Magnetic moments of Ca2InCrO5 (Ima2)

The starting structure is that of Ba2InGaO5 (Ima2), with Ga replaced by Cr, and Ba replaced by Ca.

Method
VASP relaxed the atoms and the lattice in PBE+U, with PBE PAW potentials (O, Ca_pv, Cr_pv, In_d), a 520 eV cutoff, Gaussian smearing of 0.05 eV, U = 3.7 eV on Cr d and 4×4×4 k-points along the computed cell's own vectors. r2SCAN was run once at that geometry, with no U, from the same starting spins. Its potential for Cr has the 3p shell in the core. The spins are collinear and spin–orbit coupling is left out, so no moment has an orbital part. An atom's moment is the part within a sphere round it, so the atoms' moments needn't add up to the cell's. In a test, such moments on V to Ni lay typically 0.2 to 0.4 μB from measured ordered moments. In a test, a search of spin orders like the one below ended with antiparallel spins for three in four known antiferromagnets, and with parallel ones for seven in eight ferromagnets.

Computing times, on virtual CPUs of a shared server
Method | k-points | Work | Runs | Total CPU time
PBE+U (VASP) | 4×4×4 | 1 cell of 18 atoms, relaxed | 12 | 3.3 h
r2SCAN (VASP) | 4×4×4 | 1 cell of 18 atoms, fixed geometry | 1 | 41 min
A total includes any relaxation, mostly from another method's geometry, and further runs for band edges, spin states, other properties or references, whose cells and meshes can differ.

The atoms moved far, or the cell changed much in shape, as it relaxed. So its bonds may not be those of the starting structure. The PBE+U formation energy is against the pure elements, each relaxed by the same method but with no U on Cr. It includes the fitted corrections of Wang et al. (2021) that the Materials Project uses: −0.687 eV for each O and −1.999 eV for each Cr. In a test on known compounds, such values lay typically 0.05 eV per atom from measured enthalpies, and over 0.18 in one case of ten. It doesn't show whether the crystal is stable against other compounds.

Structure
The crystal is orthorhombic (Ima2). Its 18-atom cell in JSON:
{"lattice_angstrom": [[0.0, 0.0, 5.9145], [0.0, 5.8418, 0.0], [-7.5296, 2.9209, 2.9573]], "species": ["O", "O", "O", "O", "O", "O", "O", "O", "O", "O", "Ca", "Ca", "Ca", "Ca", "Cr", "Cr", "In", "In"], "fractional": [[0.7301, 0.793, 0.9321], [0.6622, 0.207, 0.0679], [0.1622, 0.2251, 0.0679], [0.2301, 0.7749, 0.9321], [0.3761, 0.469, 0.2881], [0.6642, 0.531, 0.7119], [0.1642, 0.2571, 0.7119], [0.8761, 0.7429, 0.2881], [0.1438, 0.9095, 0.5], [0.6438, 0.0905, 0.5], [0.8124, 0.3938, 0.2281], [0.0406, 0.6062, 0.7719], [0.5406, 0.1219, 0.7719], [0.3124, 0.8781, 0.2281], [0.2465, 0.2066, 0.5], [0.7465, 0.7934, 0.5], [0.4514, 0.5, 0.0], [0.9514, 0.0, 0.0]]}

Spin moments in μB, in the same order of atoms:
PBE+U: 0.00 0.00 0.00 0.00 −0.05 0.05 −0.05 0.05 −0.09 0.09 0.00 0.00 0.00 0.00 2.94 −2.94 0.00 0.00
r2SCAN: 0.00 0.00 0.00 0.00 −0.04 0.04 −0.04 0.04 −0.09 0.09 0.00 0.00 0.00 0.00 2.80 −2.80 0.00 0.00

Results
Property | Method and value
Net spin moment of the 18-atom cell | PBE+U gives 0.00 μB, r2SCAN gives 0.00 μB
Formation energy | PBE+U gives −2.502 eV/atom
Volume | PBE+U gives 14.45 Å³ per atom

In PBE+U the state given has antiparallel spins that cancel, and a gap at the computed k-points. Its spins started with sizes of 4 μB on Cr. The crystal was first relaxed from a start with parallel spins, and one other pattern of signs was then tried at that geometry. That lay 1 meV per atom of Cr below the first state, so it was relaxed in its turn and is the one given. The first had parallel spins, with a net moment of 6.00 μB for this cell. So small a difference leaves the true order open. The relaxation kept the symmetry of the atoms and their starting spins. Any distortions of under 0.02 Å were then averaged out.